Relaxed structures: Si3N4

In Si3N4, one N atom in 24 (site 1 of 2) was replaced by C, O or S. All runs used one cell of 42 atoms, in which the atoms and the lattice relaxed.

S substituting for N (site 1 of 2) in Si3N4 (P63/m), 1 in 24, relaxed in PBEsol:
{"group": "P-6", "cell": {"a": 7.694, "c": 8.823}, "sites": [["N", "1d", "1/3", "2/3", 0.5], ["N", "2g", 0, 0, 0.3349], ["N", "2h", "1/3", "2/3", 0.1701], ["N", "3j", 0.0067, 0.6317, 0], ["N", "3k", 0.3407, 0.0362, 0.5], ["N", "6l", 0.004, 0.6426, 0.3352], ["N", "6l", 0.3542, 0.0453, 0.1732], ["S", "1a", 0, 0, 0], ["Si", "3j", 0.321, 0.1306, 0], ["Si", "3k", 0.0742, 0.5669, 0.5], ["Si", "6l", 0.0762, 0.5695, 0.1712], ["Si", "6l", 0.2604, 0.1016, 0.3354]]}
